Orthorhombic LaAgPdAu from first principles

This crystal was built from LaRhPdAu (Pmmm) by replacing Rh by Ag.

How was it computed?
Our DFT code relaxed the cell in r2SCAN, with our DFT code's soft PAW datasets, plane waves to 500 eV, Gaussian smearing of 0.1 eV. A copy was also relaxed with PBEsol (our DFT code).

Computing times, on virtual CPUs of a shared AMD EPYC server
Method | k-points | One run
r2SCAN (our DFT code) | 10×9×9 | 49 s on 1 CPU
PBEsol (our DFT code) | 10×9×9 | 30 s on 1 CPU
TPSS (VASP) | 10×9×9 | not given
HSE06 (our DFT code) | 8×7×7 | 33 s on 4 CPUs
One run is the wall time to compute the 4-atom cell from scratch, at fixed geometry with those k-points, plus any analysis of its bands, orbitals and charges, which differs between methods.

The cell's proportions changed by 33% as it relaxed. A machine-learned potential finds that this structure, once disturbed, distorts and gains at least 79 meV per atom. The plasma energy is the unscreened one, from the bands' slopes on the Fermi surface, which was sampled on a fine grid of its own, and not on the k-mesh. It is not the plasmon's energy, which is shifted by transitions between bands. Among metals that have been measured, Drude fits to optical data mostly come within 10% of such values for simple and noble metals. They are up to about 40% lower for transition metals and their compounds, and lower still for strongly correlated ones. The mean over directions is a root mean square. Spin-orbit coupling can matter with Au: in tests on metals with 5d elements, it lowered the plasma energy by 5% typically and 17% at most. The product ρλ of resistivity and mean free path follows from the Fermi surface alone, which was sampled on a fine grid of its own, and not on the k-mesh. It assumes one mean free path λ for all electrons, and gives neither ρ nor λ by itself. The smaller it is, the less resistivity a thin film's or wire's surfaces add. As a guide to real films it is rough: among metals that have been measured, fits to resistivity against thickness match it for some, and are larger for most, at times tenfold. The mean over directions is a harmonic one. Spin-orbit coupling can matter with Au: in tests on W and Pt, it raised ρλ by 10 to 25%.

Where are the atoms?
{"space_group": "Pmmm (No. 47)", "abc_angstrom": [3.846, 4.602, 4.794], "angles": [90, 90, 90], "sites": [["Ag", "1g", 0, 0.5, 0.5], ["Pd", "1f", 0.5, 0.5, 0], ["La", "1a", 0, 0, 0], ["Au", "1d", 0.5, 0, 0.5]]}

What does the calculation predict?
Method | Formation energy (eV/atom) | Volume per atom (Å³) | Drude plasma energy (mean over directions), in eV | Resistivity times mean free path, ρλ (mean over directions), in 10⁻¹⁶ Ω m²
r2SCAN | −0.463 | 21.21 | 5.16 | 14.0
PBEsol | −0.415 | 20.30 | 5.13 | 13.5

It has no band gap in r2SCAN. It has none in HSE06 either.

What is known of its stability?
At 0 K, PBEsol finds a vibration that is very soft or unstable.